Relaxed structures: Al5P4As

Films of Al5P4As with (11-20) faces were cut to different thicknesses. Each has the bulk's composition, and bare surfaces. Indices refer to the conventional cell of the ordered crystal (R3m). On the cubic axes of the simpler crystal in which P and As aren't told apart, (11-20) is of the type {110}. The in-plane lattice was held at the bulk's, and all atoms relaxed.

The (11-20) surface of Al5P4As (R3m), 7.8 Å film, relaxed in PBE (VASP):
40
Lattice="16.1815 0 0 -0.9517 6.7303 0 0 0 18.8866" pbc="T T F"
As 1.916 3.667 6.117
P 15.176 0.995 6.338
P 8.586 2.368 6.343
P 11.399 5.048 6.341
P 4.818 6.417 6.333
Al 2.623 5.86 6.916
Al 13.005 0.461 7.012
Al 6.412 1.834 7.008
Al -0.323 3.142 6.98
Al 9.229 4.513 7.018
Al 2.808 2.835 8.281
Al 12.259 4.127 8.349
Al 16.011 0.081 8.356
Al 9.426 1.451 8.361
Al 5.632 5.503 8.362
As 2.285 0.435 8.511
P 11.795 1.775 8.527
P 5.174 3.148 8.504
P 14.632 4.449 8.505
P 8.003 5.829 8.523
P 15.107 1.084 10.382
P 8.479 2.464 10.364
As 1.809 3.8 10.376
P 11.319 5.14 10.36
P 4.698 6.513 10.382
Al 12.735 0.762 10.538
Al 6.108 2.138 10.524
Al 15.535 3.446 10.531
Al 8.95 4.816 10.526
Al 2.332 6.2 10.606
Al 9.705 1.148 11.868
Al 12.529 3.826 11.875
Al 5.937 5.199 11.879
Al -0.799 6.507 11.906
Al 3.099 2.495 11.97
P 11.875 1.683 12.546
P 14.7 4.36 12.548
P 8.11 5.733 12.544
P 5.294 3.052 12.554
As 2.392 0.302 12.77
